Computed properties of Au6InAl (P4/mmm)

Au6InAl was modelled from Pt6InAl (P4/mmm; itself made from Pt3Al by substitution) by replacing Pt by Au.

Method
The geometry is from r2SCAN (our DFT code, 500 eV cutoff) under symmetry constraints. Values from PBEsol (our DFT code), the machine-learned potential MACE-MPA-0 and SG4 (VASP) follow a separate relaxation.

Computing times, on virtual CPUs of a shared Intel Xeon server
Method | k-points | One run
r2SCAN (our DFT code) | 9×9×5 | 2.2 min on 1 CPU
r2SCAN (VASP) | 9×9×5 | not given
PBEsol (our DFT code) | 9×9×5 | 72 s on 1 CPU
SG4 (VASP) | 9×9×5 | not given
r2SCAN+SOC (our DFT code) | 9×9×5 | 1.9 min on 6 CPUs
HSE06 (our DFT code) | 7×7×4 | 2.1 min on 8 CPUs
HSE12s (our DFT code) | 7×7×4 | 2.3 min on 8 CPUs
MACE-MPA-0 | n/a | under 1 s on 1 CPU
One run is the wall time to compute the 8-atom cell from scratch, at fixed geometry with those k-points, plus any analysis of its bands, orbitals and charges, which differs between methods.

A machine-learned potential finds that this structure, once disturbed, distorts and gains at least 31 meV per atom. SG4 is a GGA for solids, built on the semiclassical atom's expansion to fourth order. The density of states is a broadened average over interpolated bands, and can be 20% or more from the value at the Fermi level itself.

Structure
data_Au6InAl
_symmetry_space_group_name_H-M 'P4/mmm'
_symmetry_Int_Tables_number 123
_cell_length_a 4.139
_cell_length_b 4.139
_cell_length_c 8.225
_cell_angle_alpha 90
_cell_angle_beta 90
_cell_angle_gamma 90
loop_
_atom_site_label
_atom_site_fract_x
_atom_site_fract_y
_atom_site_fract_z
Al1 0 0 0
In1 0 0 0.5
Au1 0.5 0.5 0
Au2 0 0.5 0.2375
Au3 0.5 0.5 0.5

Properties
Formation energy (eV/atom): r2SCAN gives −0.144, PBEsol gives −0.169, MACE-MPA-0 gives −0.147, SG4 gives −0.171
Volume per atom (Å³): r2SCAN gives 17.61, PBEsol gives 17.21, MACE-MPA-0 gives 18.08, SG4 gives 17.13
Bulk modulus (GPa): PBEsol gives 150, MACE-MPA-0 gives 113
Density of states at E_F (states/eV per atom): r2SCAN gives 0.30, PBEsol gives 0.32, SG4 gives 0.32
Highest phonon at Γ (cm⁻¹): r2SCAN gives 186, PBEsol gives 197, MACE-MPA-0 gives 176

It has no band gap in r2SCAN. It has none in HSE06 or HSE12s either.

Stability
At 0 K, r2SCAN finds no imaginary vibration at the zone centre, though MACE-MPA-0 finds a vibration that is very soft or unstable.